Relaxed structures: HfO2

Biaxial strain was applied to HfO2 in the (100) plane. Positive strain is tensile. The atoms and the rest of the lattice relaxed, so that the only stress is the imposed one.

HfO2 (P21/c), -3% biaxial strain in the (100) plane, relaxed in PBE (GPAW) (doubtful):
{"group": "P2_1/c", "cell": {"a": 5.276, "b": 5.061, "c": 5.183, "beta": 99.64}, "sites": [["Hf", "4e", 0.2748, 0.0388, 0.2053], ["O", "4e", 0.076, 0.151, 0.8292], ["O", "4e", 0.4511, 0.7427, 0.9848]]}

HfO2 (P21/c), +1.5% biaxial strain in the (100) plane, relaxed in PBE (GPAW) (doubtful):
{"group": "P2_1/c", "cell": {"a": 5.11, "b": 5.296, "c": 5.423, "beta": 99.71}, "sites": [["Hf", "4e", 0.2768, 0.0447, 0.2087], ["O", "4e", 0.0675, 0.1707, 0.8497], ["O", "4e", 0.4481, 0.7415, 0.9754]]}

HfO2 (P21/c), +3% biaxial strain in the (100) plane, relaxed in PBE (GPAW) (doubtful):
{"group": "P2_1/c", "cell": {"a": 5.057, "b": 5.374, "c": 5.503, "beta": 99.77}, "sites": [["Hf", "4e", 0.277, 0.0482, 0.2109], ["O", "4e", 0.0669, 0.1708, 0.8519], ["O", "4e", 0.4485, 0.7396, 0.9703]]}

HfO2 (P21/c), +3% biaxial strain in the (100) plane, other dimensions held, relaxed in PBE (GPAW) (doubtful):
{"group": "P2_1/c", "cell": {"a": 5.172, "b": 5.374, "c": 5.503, "beta": 100.01}, "sites": [["Hf", "4e", 0.2746, 0.0492, 0.2113], ["O", "4e", 0.0638, 0.1746, 0.8553], ["O", "4e", 0.4543, 0.7403, 0.9666]]}
